Relaxed structures: Cs4BiSbO5

In Cs4BiSbO5, every Sb atom was replaced by P or As. Each began in the structure of Cs4BiSbO5, and the atoms and the lattice relaxed within its symmetry.

Cs4BiSbO5 (Cm), relaxed in r2SCAN (VASP):
{"group": "Cm", "cell": {"a": 10.708, "b": 7.013, "c": 8.269, "beta": 99.26}, "sites": [["Bi", "2a", 0.3631, 0, 0.8476], ["Cs", "2a", 0.0047, 0, 0.5055], ["Cs", "2a", 0.1632, 0.5, 0.6453], ["Cs", "2a", 0.3311, 0, 0.3579], ["Cs", "2a", 0.4979, 0.5, 0.0007], ["O", "2a", 0.0592, 0.5, 0.9581], ["O", "4b", 0.0779, 0.2875, 0.2792], ["O", "4b", 0.3795, 0.219, 0.6926], ["Sb", "2a", 0.1546, 0.5, 0.1856]]}

Cs4BiPO5 (Cm), unstable to distortion according to a learned potential, relaxed in PBEsol (VASP):
{"group": "Cm", "cell": {"a": 10.402, "b": 6.844, "c": 7.956, "beta": 101.07}, "sites": [["Bi", "2a", 0.3711, 0, 0.8587], ["Cs", "2a", 0.1621, 0.5, 0.6482], ["Cs", "2a", 0.3199, 0, 0.3518], ["Cs", "2a", 0.48, 0.5, 0.4744], ["Cs", "2a", 0.4993, 0.5, 0.9953], ["O", "2a", 0.08, 0.5, 0.9886], ["O", "4b", 0.0776, 0.3135, 0.2687], ["O", "4b", 0.3908, 0.2227, 0.6968], ["P", "2a", 0.1395, 0.5, 0.1962]]}

Cs4BiAsO5 (Cm), relaxed in PBEsol (VASP):
{"group": "Cm", "cell": {"a": 10.432, "b": 6.897, "c": 8.088, "beta": 100.45}, "sites": [["As", "2a", 0.1476, 0.5, 0.1954], ["Bi", "2a", 0.37, 0, 0.8543], ["Cs", "2a", 0.1628, 0.5, 0.6448], ["Cs", "2a", 0.3257, 0, 0.355], ["Cs", "2a", 0.4932, 0.5, 0.4905], ["Cs", "2a", 0.4969, 0.5, 0.9986], ["O", "2a", 0.0744, 0.5, 0.9705], ["O", "4b", 0.0737, 0.2987, 0.2736], ["O", "4b", 0.3853, 0.2221, 0.694]]}

Cs4BiAsO5 (Cm), held on the lattice of Cs4BiSbO5, relaxed in r2SCAN (VASP):
{"group": "Cm", "cell": {"a": 10.71, "b": 7.012, "c": 8.267, "beta": 99.24}, "sites": [["As", "2a", 0.1418, 0.5, 0.19], ["Bi", "2a", 0.371, 0, 0.8524], ["Cs", "2a", 0.1643, 0.5, 0.6483], ["Cs", "2a", 0.3276, 0, 0.3559], ["Cs", "2a", 0.4905, 0.5, 0.4865], ["Cs", "2a", 0.4985, 0.5, 0.9982], ["O", "2a", 0.0664, 0.5, 0.9744], ["O", "4b", 0.0733, 0.3035, 0.2718], ["O", "4b", 0.391, 0.2186, 0.6975]]}

Cs4BiAsO5 (Cm), held on the lattice of Cs4BiSbO5, relaxed in PBEsol (VASP):
{"group": "Cm", "cell": {"a": 10.569, "b": 6.955, "c": 8.205, "beta": 99.17}, "sites": [["As", "2a", 0.1428, 0.5, 0.1923], ["Bi", "2a", 0.3718, 0, 0.8525], ["Cs", "2a", 0.1651, 0.5, 0.6475], ["Cs", "2a", 0.3286, 0, 0.3589], ["Cs", "2a", 0.4901, 0.5, 0.4864], ["Cs", "2a", 0.4983, 0.5, 0.9991], ["O", "2a", 0.0708, 0.5, 0.9716], ["O", "4b", 0.0708, 0.3, 0.2724], ["O", "4b", 0.3898, 0.2213, 0.6955]]}
